Relaxed structures: GeSi2C2Sn

A uniaxial stress strained GeSi2C2Sn along [010]. Positive strain is tensile. Indices refer to the conventional cell of the ordered crystal (Imm2). The atoms and the rest of the lattice relaxed, so that the only stress is the imposed one.

GeSi2C2Sn (Imm2), relaxed in PBEsol:
{"group": "Imm2", "cell": {"a": 3.11, "b": 11.405, "c": 4.98}, "sites": [["C", "4d", 0, 0.3012, 0.9881], ["Ge", "2a", 0, 0, 0.0894], ["Si", "4d", 0, 0.1986, 0.2778], ["Sn", "2b", 0, 0.5, 0.1284]]}

GeSi2C2Sn (Imm2), -0.5% uniaxial strain along [010], relaxed in PBEsol:
{"group": "Imm2", "cell": {"a": 3.112, "b": 11.348, "c": 4.987}, "sites": [["C", "4d", 0, 0.1987, 0.0119], ["Ge", "2b", 0, 0.5, 0.9119], ["Si", "4d", 0, 0.3016, 0.722], ["Sn", "2a", 0, 0, 0.8704]]}

GeSi2C2Sn (Imm2), +0.5% uniaxial strain along [010], relaxed in PBEsol:
{"group": "Imm2", "cell": {"a": 3.107, "b": 11.462, "c": 4.975}, "sites": [["C", "4d", 0, 0.199, 0.9881], ["Ge", "2b", 0, 0.5, 0.091], ["Si", "4d", 0, 0.3012, 0.2777], ["Sn", "2a", 0, 0, 0.1276]]}

GeSi2C2Sn (Imm2), +1% uniaxial strain along [010], relaxed in PBEsol:
{"group": "Cm", "cell": {"a": 5.857, "b": 11.519, "c": 3.105, "beta": 122.0}, "sites": [["C", "4b", 0.488, 0.3009, 0.9875], ["Ge", "2a", 0.0925, 0.5, 0.093], ["Si", "4b", 0.2775, 0.301, 0.2772], ["Sn", "2a", 0.1265, 0, 0.1277]]}

GeSi2C2Sn (Imm2), +1% uniaxial strain along [010], other dimensions held, relaxed in PBEsol:
{"group": "Cm", "cell": {"a": 5.871, "b": 11.519, "c": 3.109, "beta": 121.98}, "sites": [["C", "4b", 0.0123, 0.1995, 0.012], ["Ge", "2a", 0.4074, 0, 0.9078], ["Si", "4b", 0.2223, 0.1992, 0.722], ["Sn", "2a", 0.3734, 0.5, 0.8743]]}
